VW2Mo3C6 (P3m1)

This crystal was derived from NbW2Mo3C6 (P3m1; itself made from WC by substitution) by replacing Nb by V.

How was it computed?
The geometry is from r2SCAN (VASP, 520 eV cutoff) under symmetry constraints. Values from the machine-learned potential MACE-MPA-0 follow a separate relaxation.

Computing times, on virtual CPUs of a shared server
Method | k-points | One run
r2SCAN (VASP) | 12×12×2 | not given
r2SCAN (GPAW) | 12×12×2 | 2.3 min on 8 CPUs
revTPSS (VASP) | 12×12×2 | not given
MACE-MPA-0 | n/a | under 1 s on 1 CPU
One run is the wall time to compute the 12-atom cell from scratch, at fixed geometry with those k-points, plus any analysis of its bands, orbitals and charges, which differs between methods.

The density of states is a broadened average over interpolated bands, and can be 20% or more from the value at the Fermi level itself. The formation energy's elemental references include diamond-cubic C.

Where are the atoms?
The crystal is trigonal (P3m1). Its primitive cell in fractional coordinates:
a, b, c = 2.906, 2.906, 16.795 Å; α, β, γ = 90°, 90°, 120°
C 0.6667 0.3333 0.0854
C 0.6667 0.3333 0.2535
C 0.6667 0.3333 0.4135
C 0.6667 0.3333 0.5808
C 0.6667 0.3333 0.7493
C 0.6667 0.3333 0.9174
V 0 0 0.3336
Mo 0 0 0.0018
Mo 0 0 0.4956
Mo 0 0 0.8336
W 0 0 0.1709
W 0 0 0.6647

What does the calculation predict?
Method | Formation energy (eV/atom) | Volume per atom (Å³) | Bulk modulus (GPa) | Density of states within 0.4 eV of E_F (states/eV per atom)
r2SCAN | −0.210 | 10.24 | n/a | 0.31
MACE-MPA-0 | −0.139 | 10.12 | 410 | n/a

It has no band gap in r2SCAN, and the states at the Fermi level are mainly V d and Mo d.

What is known of its stability?
At 0 K, MACE-MPA-0 finds no imaginary vibration in a supercell of 48 atoms.